Computed properties of CsNa3S2 (P-4m2)

CsNa3S2 was derived from CsRb3S2 (P-4m2) by replacing Rb by Na.

PBEsol: plane-wave DFT (GPAW), gave the structure
HSE06: hybrid DFT (VASP), relaxed for itself
SevenNet-0: machine-learned potential, relaxed for itself

Computing times, on virtual CPUs of a shared Intel Xeon server
Method | k-points | One run
PBEsol (GPAW) | 6×6×4 | 73 s on 2 CPUs
r2SCAN (VASP) | 6×6×4 | not given
TASK (VASP) | 6×6×4 | not given
DD-r2SCANH (VASP) | 3×3×2 | not given
HSE06 (VASP) | 4×4×3 | not given
SevenNet-0 | n/a | under 1 s on 1 CPU
One run is the wall time to compute the 6-atom cell from scratch, at fixed geometry with those k-points, plus any analysis of its bands, orbitals and charges, which differs between methods. One run of DD-r2SCANH (VASP) leaves out the run for its permittivity. Semilocal runs correct the energies, forces and stresses of HSE06 (VASP) for a coarse k-mesh, and a single run's time leaves them out.

A machine-learned potential finds that this structure, once disturbed, distorts and gains at least 107 meV per atom. The formation energy's elemental references include the S8 molecule. The HSE06 k-mesh is coarse, which can put its gap about 0.05 eV off.

data_CsNa3S2
_symmetry_space_group_name_H-M 'P-4m2'
_symmetry_Int_Tables_number 115
_cell_length_a 4.951
_cell_length_b 4.951
_cell_length_c 7.01
_cell_angle_alpha 90
_cell_angle_beta 90
_cell_angle_gamma 90
loop_
_atom_site_label
_atom_site_fract_x
_atom_site_fract_y
_atom_site_fract_z
S1 0 0.5 0.289
Na1 0.5 0.5 0
Na2 0.5 0.5 0.5
Na3 0 0 0.5
Cs1 0 0 0

Band gap (eV): PBEsol gives 1.57, HSE06 gives 2.57
Formation energy (eV/atom): PBEsol gives −0.951, HSE06 gives −0.993, SevenNet-0 gives −0.924
Volume per atom (Å³): PBEsol gives 28.63, HSE06 gives 29.33, SevenNet-0 gives 29.90
Harmonic-mean electron mass (m_e): PBEsol gives 0.303, HSE06 gives 0.325
Harmonic-mean hole mass (m_e): PBEsol gives 1.54, HSE06 gives 1.61

In PBEsol the gap is indirect; the valence edge is mainly S p; the conduction edge is mainly Na s and S s. TASK in the program VASP disagrees on the band gap, giving 4.16 eV. The hybrid DD-r2SCANH in the program VASP disagrees on the band gap, giving 3.59 eV.

At 0 K, PBEsol finds a vibration that is very soft or unstable.